Relaxed structures: CoPd3Cu2Sn6

A uniaxial stress strained CoPd3Cu2Sn6 along [0001]. Positive strain is tensile. Indices refer to the conventional cell of the ordered crystal (P-3m1). The atoms and the rest of the lattice relaxed, so that the only stress is the imposed one.

CoPd3Cu2Sn6 (P-3m1), -1% uniaxial strain along [0001], relaxed in PBEsol:
{"group": "P-3m1", "cell": {"a": 4.064, "c": 15.611}, "sites": [["Co", "1a", 0, 0, 0], ["Cu", "2c", 0, 0, 0.1567], ["Pd", "1b", 0, 0, 0.5], ["Pd", "2c", 0, 0, 0.3239], ["Sn", "2d", "1/3", "2/3", 0.0717], ["Sn", "2d", "1/3", "2/3", 0.4125], ["Sn", "2d", "1/3", "2/3", 0.762]]}

CoPd3Cu2Sn6 (P-3m1), -2% uniaxial strain along [0001], relaxed in PBEsol:
{"group": "P-3m1", "cell": {"a": 4.077, "c": 15.453}, "sites": [["Co", "1a", 0, 0, 0], ["Cu", "2c", 0, 0, 0.1568], ["Pd", "1b", 0, 0, 0.5], ["Pd", "2c", 0, 0, 0.3239], ["Sn", "2d", "1/3", "2/3", 0.0716], ["Sn", "2d", "1/3", "2/3", 0.4126], ["Sn", "2d", "1/3", "2/3", 0.7618]]}

CoPd3Cu2Sn6 (P-3m1), -3% uniaxial strain along [0001], relaxed in PBEsol:
{"group": "P-3m1", "cell": {"a": 4.091, "c": 15.296}, "sites": [["Co", "1a", 0, 0, 0], ["Cu", "2c", 0, 0, 0.1569], ["Pd", "1b", 0, 0, 0.5], ["Pd", "2c", 0, 0, 0.3239], ["Sn", "2d", "1/3", "2/3", 0.0716], ["Sn", "2d", "1/3", "2/3", 0.4127], ["Sn", "2d", "1/3", "2/3", 0.7615]]}

CoPd3Cu2Sn6 (P-3m1), -3% uniaxial strain along [0001], other dimensions held, relaxed in PBEsol:
{"group": "P-3m1", "cell": {"a": 4.05, "c": 15.296}, "sites": [["Co", "1a", 0, 0, 0], ["Cu", "2c", 0, 0, 0.1568], ["Pd", "1b", 0, 0, 0.5], ["Pd", "2c", 0, 0, 0.3238], ["Sn", "2d", "1/3", "2/3", 0.0719], ["Sn", "2d", "1/3", "2/3", 0.4125], ["Sn", "2d", "1/3", "2/3", 0.7623]]}
